Al6PSb2As3 (Pm)

Al6PSb2As3 was derived from Al6PAs5 (Pm; itself made from AlAs by substitution) by replacing 40% of the As by Sb in an ordered pattern.

Method
We optimised the atoms and lattice with plane-wave r2SCAN in VASP, keeping the symmetry. We then ran the hybrid HSE06@PBE (GPAW) on the result. For comparison we relaxed it with PBEsol (VASP).

Computing times, on virtual CPUs of a shared server
Method | k-points | One run
r2SCAN (VASP) | 4×6×3 | not given
r2SCAN (GPAW) | 4×6×3 | 7.7 min on 4 CPUs
PBEsol (VASP) | 4×6×3 | not given
mBJ (VASP) | 4×6×3 | not given
HSE06@PBE (GPAW) | 2×4×2 | 3.1 min on 2 CPUs
One run is the wall time to compute the 12-atom cell from scratch, at fixed geometry with those k-points, plus any analysis of its bands, orbitals and charges, which differs between methods.

The formation energy's elemental references include orthorhombic P.

Structure
The crystal is monoclinic, Pm (No. 6), with a = 7.116 Å, b = 4.109 Å, c = 10.071 Å, β = 90.0°. Its sites are Al 1a (0.015, 0, 0.9897), 1a (0.337, 0, 0.3394), 1a (0.680, 0, 0.6541), 1b (0.485, 1/2, 0.0101), 1b (0.828, 1/2, 0.3472), 1b (0.155, 1/2, 0.6583); P 1a (0.667, 0, 0.4165); As 1a (0.331, 0, 0.0914), 1a (0.003, 0, 0.7423), 1b (0.166, 1/2, 0.4157); Sb 1b (0.835, 1/2, 0.0861), 1b (0.498, 1/2, 0.7491).

Stability
At 0 K, the machine-learned potential PET-OMat-S finds no imaginary vibration in a supercell of 24 atoms. Its r2SCAN energy of mixing from Al6PAs5 and Al6PSb5 in the Pm structure is +32 meV/atom.

Properties
Method | Band gap (eV) | Formation energy (eV/atom) | Volume per atom (Å³) | Harmonic-mean electron mass (m_e)
r2SCAN | 1.07 | −0.476 | 24.54 | n/a
HSE06@PBE | 1.36 | n/a | n/a | n/a
PBEsol | 0.64 | −0.306 | 24.49 | 0.180

In r2SCAN the gap is direct; the valence edge is mainly Sb p and As p; the conduction edge is mainly As s, Al p and Al s.